Relaxed structures: Zr2N2S

In Zr2N2S, every N atom was replaced by P, As or Sb. Each began in the structure of Zr2N2S, and the atoms and the lattice relaxed within its symmetry.

Zr2N2S (I4/mmm), relaxed in r2SCAN (our DFT code):
{"group": "I4/mmm", "cell": {"a": 4.0, "c": 12.867}, "sites": [["N", "4d", 0, 0.5, 0.25], ["S", "2a", 0, 0, 0], ["Zr", "4e", 0, 0, 0.1877]]}

Zr2N2S (I4/mmm), relaxed in rSCAN (VASP):
{"group": "I4/mmm", "cell": {"a": 3.997, "c": 12.85}, "sites": [["N", "4d", 0, 0.5, 0.25], ["S", "2a", 0, 0, 0], ["Zr", "4e", 0, 0, 0.1876]]}

Zr2P2S (I4/mmm), unstable to distortion according to a learned potential, relaxed in PBEsol (our DFT code):
{"group": "I4/mmm", "cell": {"a": 4.956, "c": 11.991}, "sites": [["P", "4d", 0, 0.5, 0.25], ["S", "2a", 0, 0, 0], ["Zr", "4e", 0, 0, 0.1975]]}

Zr2P2S (I4/mmm), unstable to distortion according to a learned potential, relaxed in rSCAN (VASP):
{"group": "I4/mmm", "cell": {"a": 4.951, "c": 12.44}, "sites": [["P", "4d", 0, 0.5, 0.25], ["S", "2a", 0, 0, 0], ["Zr", "4e", 0, 0, 0.1915]]}

Zr2As2S (I4/mmm), unstable to distortion according to a learned potential, relaxed in PBEsol (our DFT code):
{"group": "I4/mmm", "cell": {"a": 5.139, "c": 11.846}, "sites": [["As", "4d", 0, 0.5, 0.25], ["S", "2a", 0, 0, 0], ["Zr", "4e", 0, 0, 0.1994]]}

Zr2As2S (I4/mmm), unstable to distortion according to a learned potential, relaxed in rSCAN (VASP):
{"group": "I4/mmm", "cell": {"a": 5.134, "c": 12.351}, "sites": [["As", "4d", 0, 0.5, 0.25], ["S", "2a", 0, 0, 0], ["Zr", "4e", 0, 0, 0.1924]]}

Zr2Sb2S (I4/mmm), unstable to distortion according to a learned potential, relaxed in PBEsol (our DFT code):
{"group": "I4/mmm", "cell": {"a": 5.555, "c": 11.596}, "sites": [["S", "2a", 0, 0, 0], ["Sb", "4d", 0, 0.5, 0.25], ["Zr", "4e", 0, 0, 0.2028]]}

Zr2Sb2S (I4/mmm), unstable to distortion according to a learned potential, relaxed in rSCAN (VASP):
{"group": "I4/mmm", "cell": {"a": 5.571, "c": 12.158}, "sites": [["S", "2a", 0, 0, 0], ["Sb", "4d", 0, 0.5, 0.25], ["Zr", "4e", 0, 0, 0.1946]]}
